Ba2SiSe3S (P21)

Ba2SiSe3S was derived from Ba2SiSe4 (P21/m) by replacing 25% of the Se by S in an ordered pattern.

We optimised the atoms and lattice with plane-wave HSE06 in VASP, keeping the symmetry. For comparison we relaxed it with r2SCAN (VASP) and the machine-learned potential MACE-MPA-0.

Computing times, on virtual CPUs of a shared Intel Xeon server
Method | k-points | One run
HSE06 (VASP) | 3×3×2 | not given
r2SCAN (VASP) | 4×4×3 | not given
TASK (GPAW) | 4×4×3 | 5.3 min on 4 CPUs
revM11 (VASP) | 2×2×2 | not given
MACE-MPA-0 | n/a | under 1 s on 1 CPU
One run is the wall time to compute the 14-atom cell from scratch, at fixed geometry with those k-points, plus any analysis of its bands, orbitals and charges, which differs between methods. Semilocal runs correct the energies, forces and stresses of HSE06 (VASP) for a coarse k-mesh, and a single run's time leaves them out.

The formation energy's elemental references include the S8 molecule. The HSE06 k-mesh is coarse, which can put its gap about 0.05 eV off.

The crystal is monoclinic (P21). Its primitive cell in fractional coordinates:
a, b, c = 6.965, 6.936, 9.149 Å; α, β, γ = 90°, 108.43°, 90°
Si 0.7963 0.2554 0.2113
Si 0.2037 0.7554 0.7887
Se 0.589 0.2512 0.3597
Se 0.411 0.7512 0.6403
Se 0.6436 0.2494 0.9522
Se 0.3564 0.7494 0.0478
Se 0.9947 0.4973 0.7278
Se 0.0053 0.9973 0.2722
S 0.9881 0.4971 0.2674
S 0.0119 0.9971 0.7326
Ba 0.2122 0.2476 0.0423
Ba 0.7878 0.7476 0.9577
Ba 0.2755 0.252 0.5708
Ba 0.7245 0.752 0.4292

Band gap (eV): HSE06 gives 3.60, r2SCAN gives 3.12
Formation energy (eV/atom): HSE06 gives −1.694, r2SCAN gives −1.765, MACE-MPA-0 gives −1.516
Volume per atom (Å³): HSE06 gives 29.95, r2SCAN gives 29.93, MACE-MPA-0 gives 30.85
Bulk modulus (GPa): MACE-MPA-0 gives 27

In HSE06 the valence edge is mainly Se p. revM11 typically makes a semiconductor's gap 4.3 eV too wide. The hybrid revM11 in the program VASP disagrees on the band gap, giving 8.12 eV.

At 0 K, MACE-MPA-0 finds no imaginary vibration in a supercell of 56 atoms. Its HSE06 energy of mixing from Ba2SiSe4 and Ba2SiS4 in the P21/m structure is −5 meV/atom.